Relaxed structures: SnGe3Si2N8

In SnGe3Si2N8, every Sn atom was replaced by Zr or Hf. Each began in the structure of SnGe3Si2N8, and the atoms and the lattice relaxed within its symmetry.

ZrGe3Si2N8 (Pm), unstable to distortion according to a learned potential, relaxed in PBE (VASP):
{"group": "Pm", "cell": {"a": 8.115, "b": 3.1, "c": 8.129, "beta": 119.02}, "sites": [["Ge", "1a", 0.1638, 0, 0.7687], ["Ge", "1a", 0.2286, 0, 0.3991], ["Ge", "1b", 0.8313, 0.5, 0.2504], ["N", "1a", 0.3153, 0, 0.6562], ["N", "1a", 0.3422, 0, 0.0388], ["N", "1a", 0.7103, 0, 0.6438], ["N", "1a", 0.972, 0, 0.3159], ["N", "1b", 0.0165, 0.5, 0.7011], ["N", "1b", 0.2972, 0.5, 0.3158], ["N", "1b", 0.6554, 0.5, 0.3329], ["N", "1b", 0.69, 0.5, 0.9966], ["Si", "1b", 0.4098, 0.5, 0.175], ["Si", "1b", 0.7676, 0.5, 0.5803], ["Zr", "1a", 0.5999, 0, 0.8256]]}

HfGe3Si2N8 (Pm), relaxed in PBE (VASP):
{"group": "Pm", "cell": {"a": 8.105, "b": 3.098, "c": 8.108, "beta": 119.09}, "sites": [["Ge", "1a", 0.1644, 0, 0.769], ["Ge", "1a", 0.2286, 0, 0.3993], ["Ge", "1b", 0.8304, 0.5, 0.2488], ["Hf", "1a", 0.5999, 0, 0.8249], ["N", "1a", 0.3171, 0, 0.6574], ["N", "1a", 0.342, 0, 0.0391], ["N", "1a", 0.7103, 0, 0.6457], ["N", "1a", 0.9717, 0, 0.3152], ["N", "1b", 0.0168, 0.5, 0.7009], ["N", "1b", 0.2974, 0.5, 0.3163], ["N", "1b", 0.6557, 0.5, 0.3331], ["N", "1b", 0.6882, 0.5, 0.994], ["Si", "1b", 0.4097, 0.5, 0.1752], ["Si", "1b", 0.7678, 0.5, 0.5811]]}
